Relaxed structures: TaPO5

Hydrostatic pressure was applied to TaPO5. The atoms and the lattice relaxed at each pressure.

TaPO5 (P4/nmm), at 5 GPa, relaxed in r2SCAN:
{"group": "P4/nmm", "origin": 2, "cell": {"a": 6.402, "c": 3.937}, "sites": [["O", "2c", 0.25, 0.25, 0.2681], ["O", "8i", 0.0562, 0.75, 0.2237], ["P", "2a", 0.25, 0.75, 0], ["Ta", "2c", 0.25, 0.25, 0.73]]}

TaPO5 (P4/nmm), at 5 GPa, relaxed in PBEsol:
{"group": "P4/nmm", "origin": 2, "cell": {"a": 6.415, "c": 3.923}, "sites": [["O", "2c", 0.25, 0.25, 0.2662], ["O", "8i", 0.0557, 0.75, 0.2257], ["P", "2a", 0.25, 0.75, 0], ["Ta", "2c", 0.25, 0.25, 0.7325]]}

TaPO5 (P4/nmm), at 10 GPa, relaxed in r2SCAN:
{"group": "P4/nmm", "origin": 2, "cell": {"a": 6.353, "c": 3.897}, "sites": [["O", "2c", 0.25, 0.25, 0.2595], ["O", "8i", 0.0567, 0.75, 0.2282], ["P", "2a", 0.25, 0.75, 0], ["Ta", "2c", 0.25, 0.25, 0.7263]]}

TaPO5 (P4/nmm), at 10 GPa, relaxed in PBEsol:
{"group": "P4/nmm", "origin": 2, "cell": {"a": 6.362, "c": 3.886}, "sites": [["O", "2c", 0.25, 0.25, 0.2574], ["O", "8i", 0.0563, 0.75, 0.2305], ["P", "2a", 0.25, 0.75, 0], ["Ta", "2c", 0.25, 0.25, 0.7279]]}

TaPO5 (P4/nmm), at 20 GPa, relaxed in r2SCAN:
{"group": "P4/nmm", "origin": 2, "cell": {"a": 6.261, "c": 3.844}, "sites": [["O", "2c", 0.25, 0.25, 0.2455], ["O", "8i", 0.0577, 0.75, 0.2354], ["P", "2a", 0.25, 0.75, 0], ["Ta", "2c", 0.25, 0.25, 0.7168]]}

TaPO5 (P4/nmm), at 20 GPa, relaxed in PBEsol:
{"group": "P4/nmm", "origin": 2, "cell": {"a": 6.263, "c": 3.836}, "sites": [["O", "2c", 0.25, 0.25, 0.2425], ["O", "8i", 0.0574, 0.75, 0.2381], ["P", "2a", 0.25, 0.75, 0], ["Ta", "2c", 0.25, 0.25, 0.7163]]}
